Crystal record: Mg2Sn3 (R-3m)

This crystal was modelled from Mg2In3 (R-3m) by replacing In by Sn.

The geometry is from PBEsol (420 eV cutoff) under symmetry constraints. Values from the hybrid HSE06, the machine-learned potential PET-OMat-S and r2SCAN follow a separate relaxation.

Computing times, on virtual CPUs of a shared AMD EPYC server
Method | k-points | One run
PBEsol | 12×12×12 | 52 s on 1 CPU
r2SCAN | 12×12×12 | 47 s on 1 CPU
HSE06 | 10×10×10 | 46 s on 12 CPUs
PET-OMat-S | n/a | under 1 s on 1 CPU
One run is the wall time to compute the 5-atom cell from scratch, at fixed geometry with those k-points, plus any analysis of its bands, orbitals and charges, which differs between methods.

A machine-learned potential finds that this structure, once disturbed, distorts and gains at least 10 meV per atom. HSE06 tends to make a metal's bands too wide and its moments too large, so a GGA is often nearer to measurement. The density of states is a broadened average over interpolated bands, and can be 20% or more from the value at the Fermi level itself.

The crystal is trigonal, R-3m (No. 166, hexagonal axes), with a = 3.314 Å, c = 38.321 Å. Its sites are Mg 6c (0, 0, 0.3982); Sn 3a (0, 0, 0), 6c (0, 0, 0.2036).

Method | Formation energy (eV/atom) | Volume per atom (Å³) | Density of states at E_F (states/eV per atom) | Highest phonon at Γ (cm⁻¹)
PBEsol | −0.095 | 24.29 | 0.49 | 210
HSE06 | −0.007 | 24.64 | 0.38 | 247
PET-OMat-S | −0.061 | 25.25 | n/a | 235
r2SCAN | 0.035 | 24.72 | 0.47 | 216

It has no band gap in PBEsol, and the states at the Fermi level are mainly Sn p. It has none in HSE06 either.

At 0 K, PBEsol finds a vibration that is very soft or unstable.